Relaxed structures: Sn5Ge3Si2

In Sn5Ge3Si2, every Si atom was replaced by C or Pb. Each began in the structure of Sn5Ge3Si2, and the atoms and the lattice relaxed within its symmetry.

Sn5Ge3Si2 (Cm), relaxed in revTPSS (VASP):
{"group": "Cm", "cell": {"a": 14.156, "b": 4.262, "c": 10.463, "beta": 119.38}, "sites": [["Ge", "2a", 0.1851, 0, 0.0362], ["Ge", "2a", 0.3081, 0.5, 0.4587], ["Ge", "2a", 0.4985, 0.5, 0.5174], ["Si", "2a", 0.1061, 0.5, 0.9086], ["Si", "2a", 0.3008, 0.5, 0.6825], ["Sn", "2a", 0.1089, 0.5, 0.6617], ["Sn", "2a", 0.2077, 0, 0.3029], ["Sn", "2a", 0.3859, 0, 0.0867], ["Sn", "2a", 0.4012, 0, 0.8291], ["Sn", "2a", 0.4978, 0.5, 0.2663]]}

Sn5Ge3Si2 (Cm), relaxed in PBEsol (SIESTA):
{"group": "Cm", "cell": {"a": 14.288, "b": 4.304, "c": 10.559, "beta": 119.41}, "sites": [["Ge", "2a", 0.1858, 0, 0.0366], ["Ge", "2a", 0.3077, 0.5, 0.4591], ["Ge", "2a", 0.4985, 0.5, 0.5158], ["Si", "2a", 0.1053, 0.5, 0.9074], ["Si", "2a", 0.3011, 0.5, 0.6845], ["Sn", "2a", 0.1085, 0.5, 0.6609], ["Sn", "2a", 0.2075, 0, 0.3031], ["Sn", "2a", 0.3866, 0, 0.0876], ["Sn", "2a", 0.4011, 0, 0.8303], ["Sn", "2a", 0.4978, 0.5, 0.2647]]}

Sn5Ge3C2 (Cm), relaxed in PBEsol (SIESTA):
{"group": "Cm", "cell": {"a": 13.262, "b": 3.976, "c": 10.05, "beta": 118.69}, "sites": [["C", "2a", 0.0984, 0.5, 0.8915], ["C", "2a", 0.3116, 0.5, 0.6962], ["Ge", "2a", 0.006, 0, 0.5385], ["Ge", "2a", 0.1575, 0, 0.9978], ["Ge", "2a", 0.3057, 0.5, 0.4916], ["Sn", "2a", 0.1377, 0.5, 0.6937], ["Sn", "2a", 0.2088, 0, 0.2969], ["Sn", "2a", 0.3743, 0, 0.0633], ["Sn", "2a", 0.408, 0, 0.8084], ["Sn", "2a", 0.4919, 0.5, 0.2721]]}

Sn5Ge3Pb2 (Cm), relaxed in revTPSS (VASP):
{"group": "Cm", "cell": {"a": 14.836, "b": 4.479, "c": 11.03, "beta": 119.26}, "sites": [["Ge", "2a", 0.2037, 0, 0.061], ["Ge", "2a", 0.3079, 0.5, 0.4384], ["Ge", "2a", 0.491, 0.5, 0.4968], ["Pb", "2a", 0.1088, 0.5, 0.9111], ["Pb", "2a", 0.2946, 0.5, 0.6766], ["Sn", "2a", 0.0051, 0, 0.2657], ["Sn", "2a", 0.0857, 0.5, 0.6334], ["Sn", "2a", 0.2098, 0, 0.3051], ["Sn", "2a", 0.3958, 0, 0.108], ["Sn", "2a", 0.3975, 0, 0.8538]]}

Sn5Ge3Pb2 (Cm), relaxed in PBEsol (SIESTA):
{"group": "Cm", "cell": {"a": 14.977, "b": 4.52, "c": 11.115, "beta": 119.27}, "sites": [["Ge", "2a", 0.2042, 0, 0.0601], ["Ge", "2a", 0.3071, 0.5, 0.4395], ["Ge", "2a", 0.4908, 0.5, 0.4966], ["Pb", "2a", 0.1086, 0.5, 0.9106], ["Pb", "2a", 0.2948, 0.5, 0.6788], ["Sn", "2a", 0.0047, 0, 0.2648], ["Sn", "2a", 0.0859, 0.5, 0.6335], ["Sn", "2a", 0.2094, 0, 0.3044], ["Sn", "2a", 0.3964, 0, 0.1077], ["Sn", "2a", 0.3981, 0, 0.854]]}
